Computed properties of In5GaP6 (P3m1)

In5GaP6 was modelled from In5GaN6 (P3m1; itself made from InN by substitution) by replacing N by P.

Method
The geometry is from PBE (VASP, 520 eV cutoff) under symmetry constraints. Single-point runs followed with the hybrid B3LYP (VASP). Values from the machine-learned potential PET-OMat-S follow a separate relaxation.

Computing times, on virtual CPUs of a shared server
Method | k-points | One run
PBE (VASP) | 8×8×2 | 3.1 min on 2 CPUs
B3LYP (VASP) | 4×4×1 | 4.4 min on 8 CPUs
PET-OMat-S | n/a | under 1 s on 1 CPU
One run is the wall time to compute the 12-atom cell from scratch, at fixed geometry with those k-points, plus any analysis of its bands, orbitals and charges, which differs between methods.

The formation energy's elemental references include orthorhombic P.

Properties
Band gap (eV): PBE gives 0.36, B3LYP gives 1.43
Formation energy (eV/atom): PBE gives −0.240, PET-OMat-S gives −0.242
Volume per atom (Å³): PBE gives 25.51, PET-OMat-S gives 25.52
Bulk modulus (GPa): PET-OMat-S gives 60
Harmonic-mean electron mass (m_e): PBE gives 0.053
Harmonic-mean hole mass (m_e): PBE gives 0.12

In PBE the gap is direct; the valence edge is mainly P p; the conduction edge is mainly P s and Ga s.

Stability
At 0 K, PET-OMat-S finds no imaginary vibration in a supercell of 48 atoms.

Structure
The crystal is trigonal, P3m1 (No. 156), with a = 4.153 Å, c = 20.496 Å. Its sites are P 1c (2/3, 1/3, 0.2998), 1b (1/3, 2/3, 0.1296), 1c (2/3, 1/3, 0.6212), 1b (1/3, 2/3, 0.4519), 1c (2/3, 1/3, 0.9602), 1b (1/3, 2/3, 0.7907); Ga 1b (1/3, 2/3, 0.3348); In 1c (2/3, 1/3, 0.1733), 1b (1/3, 2/3, 0.0038), 1c (2/3, 1/3, 0.4954), 1c (2/3, 1/3, 0.8344), 1b (1/3, 2/3, 0.6649). In has 4 P at 2.56 to 2.59 Å; Ga has 4 P at 2.40 to 2.50 Å.